Crystal record: La2NSF (C2/m)

This crystal was derived from La2NSeF (C2/m) by replacing Se by S.

How was it computed?
We optimised the atoms and lattice with plane-wave r2SCAN in VASP, keeping the symmetry. We then ran the hybrid HSE06 (VASP) on the result. For comparison we relaxed it with PBEsol (VASP) and the machine-learned potential PET-MAD-S 1.6.

Computing times, on virtual CPUs of a shared Intel Xeon server
Method | k-points | One run
r2SCAN (VASP) | 6×6×6 | 5.2 min on 16 CPUs
PBEsol (VASP) | 6×6×6 | 3 min on 8 CPUs
HSE06 (VASP) | 3×3×3 | 6.4 min on 16 CPUs
PET-MAD-S 1.6 | n/a | under 1 s on 1 CPU
One run is the wall time to compute the 10-atom cell from scratch, at fixed geometry with those k-points, plus any analysis of its bands, orbitals and charges, which differs between methods.

The formation energy's elemental references include the S8 molecule.

What does the calculation predict?
Property | Method and value
Band gap (eV) | r2SCAN gives 2.38, HSE06 gives 3.05, PBEsol gives 1.98
Formation energy (eV/atom) | r2SCAN gives −2.791, PBEsol gives −2.516, PET-MAD-S 1.6 gives −2.782
Volume per atom (Å³) | r2SCAN gives 21.43, PBEsol gives 20.89, PET-MAD-S 1.6 gives 21.56
Bulk modulus (GPa) | PET-MAD-S 1.6 gives 56
Harmonic-mean electron mass (m_e) | r2SCAN gives 1.149

In r2SCAN the gap is indirect; the valence edge is mainly N p.

What is known of its stability?
At 0 K, PET-MAD-S 1.6 finds no imaginary vibration in a supercell of 20 atoms.

Where are the atoms?
{"space_group": "C2/m (No. 12)", "abc_angstrom": [13.696, 4.034, 9.802], "angles": [90, 127.68, 90], "sites": [["N", "4i", 0.5421, 0, 0.1849], ["F", "4i", 0.8471, 0, 0.0766], ["S", "4i", 0.3066, 0, 0.3636], ["La", "4i", 0.0726, 0, 0.337], ["La", "4i", 0.6607, 0, 0.0854]]}